Crystal record: Sc3Ir2Cu (P4/mmm)

The starting structure is a calculated one from the Alexandria database (agm002313742).

Method
We optimised the atoms and lattice with plane-wave r2SCAN in our DFT code, keeping the symmetry. We then ran BEEF-vdW (VASP) on the result. For comparison we relaxed it with PBEsol (our DFT code) and the machine-learned potential PET-OMAD-S.

Computing times, on virtual CPUs of a shared AMD EPYC server
Method | k-points | One run
r2SCAN (our DFT code) | 12×12×4 | 48 s on 1 CPU
r2SCAN (VASP) | 12×12×4 | not given
PBEsol (our DFT code) | 12×12×4 | 29 s on 1 CPU
BEEF-vdW (VASP) | 12×12×4 | not given
r2SCAN+D3(BJ)+SOC (our DFT code) | 12×12×4 | 66 s on 2 CPUs
HSE06 (our DFT code) | 11×11×4 | 44 s on 6 CPUs
HSE03+SOC (our DFT code) | 11×11×4 | 1.8 min on 16 CPUs
PET-OMAD-S | n/a | under 1 s on 1 CPU
One run is the wall time to compute the 6-atom cell from scratch, at fixed geometry with those k-points, plus any analysis of its bands, orbitals and charges, which differs between methods.

BEEF-vdW is a GGA with nonlocal correlation for dispersion forces, fitted with surface chemistry in mind. The density of states is a broadened average over interpolated bands, and can be 20% or more from the value at the Fermi level itself.

Structure
data_Sc3Ir2Cu
_symmetry_space_group_name_H-M 'P4/mmm'
_symmetry_Int_Tables_number 123
_cell_length_a 3.162
_cell_length_b 3.162
_cell_length_c 10.04
_cell_angle_alpha 90
_cell_angle_beta 90
_cell_angle_gamma 90
loop_
_atom_site_label
_atom_site_fract_x
_atom_site_fract_y
_atom_site_fract_z
Sc1 0 0 0
Sc2 0 0 0.3295
Cu1 0.5 0.5 0.5
Ir1 0.5 0.5 0.1671

Properties
Formation energy (eV/atom): r2SCAN gives −0.869, PBEsol gives −0.773, PET-OMAD-S gives −0.775
Volume per atom (Å³): r2SCAN gives 16.73, PBEsol gives 16.36, PET-OMAD-S gives 16.37
Bulk modulus (GPa): PBEsol gives 142, PET-OMAD-S gives 129
Density of states at E_F (states/eV per atom): r2SCAN gives 0.39, PBEsol gives 0.44, BEEF-vdW gives 0.46
Shear modulus (GPa): PBEsol gives 66, PET-OMAD-S gives 62
Debye temperature from elasticity (K): PBEsol gives 339, PET-OMAD-S gives 328
Highest phonon at Γ (cm⁻¹): PBEsol gives 321, PET-OMAD-S gives 299

It has no band gap in r2SCAN. It has none in HSE06 or HSE03+SOC either.

Stability
At 0 K, PBEsol finds no imaginary vibration at the zone centre.